Tetragonal Fe2SnSi from first principles

Fe2SnSi was modelled from Fe2GaSi (P4/mmm) by replacing Ga by Sn.

VASP relaxed the cell in PBEsol, with PBE PAW potentials (Si, Fe, Sn_d), a 450 eV cutoff, Gaussian smearing of 0.1 eV. A copy was also relaxed with the machine-learned potential MACE-MPA-0 and MS-B86bl (VASP).

Computing times, on virtual CPUs of a shared Intel Xeon server
Method | k-points | One run
PBEsol (VASP) | 13×13×7 | not given
MS-B86bl (VASP) | 13×13×7 | not given
RPA@PBEsol (VASP) | n/a | not given
MACE-MPA-0 | n/a | under 1 s on 1 CPU
PBEsol+DMFT (w2dynamics) | 20×20×10 | 4.6 min on 8 CPUs
One run is the wall time to compute the 4-atom cell from scratch, at fixed geometry with those k-points, plus any analysis of its bands, orbitals and charges, which differs between methods. The RPA's time for a cell covers about twenty starts of its program, on the primitive cell and several k-meshes, which count as one run. DMFT's k-points and times are for primitive cells, which can have fewer atoms, and one run covers its bands and all the iterations of its loop.

The properties listed below are for a state with no moment on Fe. The Fermi velocity is from interpolated bands, which at times puts it 10 to 20% too low. MS-B86bl is a meta-GGA “made simple”, meant for molecules on metals. The density of states is a broadened average over interpolated bands, and can be 20% or more from the value at the Fermi level itself.

The crystal is tetragonal, P4/mmm (No. 123), with a = 2.859 Å, c = 6.112 Å. Its sites are Si 1d (1/2, 1/2, 1/2); Fe 2g (0, 0, 0.287); Sn 1c (1/2, 1/2, 0).

Formation energy (eV/atom): PBEsol gives −0.138, MACE-MPA-0 gives 0.003, MS-B86bl gives 0.012
Volume per atom (Å³): PBEsol gives 12.49, MACE-MPA-0 gives 12.69, MS-B86bl gives 12.53
Bulk modulus (GPa): PBEsol gives 194, MACE-MPA-0 gives 117
Density of states at E_F (states/eV per atom): PBEsol gives 0.54, MS-B86bl gives 0.33
Shear modulus (GPa): PBEsol gives 70, MACE-MPA-0 gives 58
Debye temperature from elasticity (K): PBEsol gives 412, MACE-MPA-0 gives 372
Highest phonon at Γ (cm⁻¹): PBEsol gives 383, MACE-MPA-0 gives 250
Mean Fermi velocity (10⁵ m/s): PBEsol gives 2.7, MS-B86bl gives 3.6

It has no band gap in PBEsol, and the states at the Fermi level are mainly Fe d. Dynamical mean-field theory (PBEsol+DMFT in w2dynamics; U = 6.6 eV and J = 0.82 eV on Fe d) describes the paramagnet at 600 K. Such results depend on U and J. The paramagnet is a Fermi liquid. It has a mass enhancement of 1.4 and no large unscreened d moment.

At 0 K, PBEsol finds no imaginary vibration at the zone centre, though MACE-MPA-0 finds it unstable, with imaginary vibration in a supercell of 16 atoms (down to 75i cm⁻¹). The RPA's numerical error is about 5 meV per atom in a crystal with a clear gap and 15 in one without (40 in a magnetic metal), or at times three times that, so it doesn't resolve smaller differences. Its formation energies count from magnetic elements whose own energies can be 0.1 to 0.2 eV per atom off. In RPA@PBEsol (VASP), at the PBEsol geometry and so with some strain energy, this crystal's formation energy from the elements is 0.052 eV/atom.